Y2B3C (Imm2)

This crystal was modelled from YB2 (P6/mmm) by replacing 25% of the B by C in an ordered pattern.

The geometry is from r2SCAN (our DFT code, 500 eV cutoff) under symmetry constraints. Values from PBEsol (our DFT code) and the machine-learned potential MACE-MPA-0 follow a separate relaxation.

Computing times, on virtual CPUs of a shared AMD EPYC server
Method | k-points | One run
r2SCAN (our DFT code) | 19×19×19 | 4.2 min on 1 CPU
PBEsol (our DFT code) | 19×19×19 | 2.7 min on 1 CPU
r2SCAN+SOC (our DFT code) | 19×19×19 | 2.5 min on 4 CPUs
MACE-MPA-0 | n/a | under 1 s on 1 CPU
One run is the wall time to compute the 6-atom cell from scratch, at fixed geometry with those k-points, plus any analysis of its bands, orbitals and charges, which differs between methods.

The formation energy's elemental references include diamond-cubic C. The density of states is a broadened average over interpolated bands, and can be 20% or more from the value at the Fermi level itself. The k-mesh alone changes the proportions of a cell here by 45.7%, so axial ratios and single lattice constants are uncertain by about that much.

The crystal is orthorhombic, Imm2 (No. 44), with a = 3.167 Å, b = 7.840 Å, c = 5.484 Å. Its sites are C 2b (1/2, 0, 0.161); B 2a (0, 0, 0.671), 2a (0, 0, 0.329), 2b (0, 1/2, 0.340); Y 4d (0, 0.250, 0.000).

Property | r2SCAN | PBEsol | MACE-MPA-0
Formation energy (eV/atom) | −0.544 | −0.551 | −0.493
Volume per atom (Å³) | 11.35 | 11.05 | 11.20
Bulk modulus (GPa) | n/a | n/a | 178
Density of states within 0.4 eV of E_F (states/eV per atom) | 0.22 | 0.23 | n/a

It has no band gap in r2SCAN, and the states at the Fermi level are mainly Y d. RPA@r2SCAN in the program VASP has no result, as it didn't converge within the allowed steps.

At 0 K, r2SCAN finds no imaginary vibration at the zone centre.